Ba4Zn2PNAs2 (Pm)

Ba4Zn2PNAs2 was modelled from Ba2ZnNAs (P21/m) by replacing 50% of the N by P in an ordered pattern.

How was it computed?
Structure relaxed by PBEsol in the program VASP. Also run on that structure: the hybrid HSE06 (VASP). Relaxed separately: the machine-learned potential PET-OMAD-S.

Computing times, on virtual CPUs of a shared Intel Xeon server
Method | k-points | One run
PBEsol (VASP) | 4×6×3 | 3.3 min on 2 CPUs
r2SCAN (VASP) | 4×6×3 | 3.7 min on 8 CPUs
MS-PBEl (VASP) | 4×6×3 | 3.9 min on 8 CPUs
r2SCANh (VASP) | 2×3×2 | 1.8 min on 12 CPUs
HSE06 (VASP) | 2×3×2 | 2.6 min on 12 CPUs
PET-OMAD-S | n/a | under 1 s on 1 CPU
One run is the wall time to compute the 10-atom cell from scratch, at fixed geometry with those k-points, plus any analysis of its bands, orbitals and charges, which differs between methods.

The formation energy's elemental references include orthorhombic P.

Where are the atoms?
The crystal is monoclinic (Pm). Its primitive cell in JSON:
{"lattice_angstrom": [[7.2366, 0.0, 0.1203], [0.0, 4.2536, 0.0], [-2.8119, 0.0, 8.9784]], "species": ["P", "N", "Zn", "Zn", "As", "As", "Ba", "Ba", "Ba", "Ba"], "fractional": [[0.8226, 0.75, 0.8353], [0.1862, 0.25, 0.1775], [0.4984, 0.75, 0.7305], [0.4606, 0.25, 0.2548], [0.6542, 0.75, 0.303], [0.3101, 0.25, 0.6754], [0.1934, 0.75, 0.3772], [0.8102, 0.25, 0.5969], [0.2486, 0.75, 0.9798], [0.8157, 0.25, 0.0698]]}

What is known of its stability?
At 0 K, PBEsol finds no imaginary vibration at the zone centre. Its PBEsol energy of mixing from Ba2ZnNAs and Ba2ZnPAs in the P21/m structure is +16 meV/atom.

What does the calculation predict?
Band gap (eV): PBEsol gives 0.39, HSE06 gives 1.14
Formation energy (eV/atom): PBEsol gives −0.834, PET-OMAD-S gives −0.807
Volume per atom (Å³): PBEsol gives 27.78, PET-OMAD-S gives 27.98
Bulk modulus (GPa): PBEsol gives 40, PET-OMAD-S gives 36

In PBEsol the gap is direct; the valence edge is mainly As p and P p.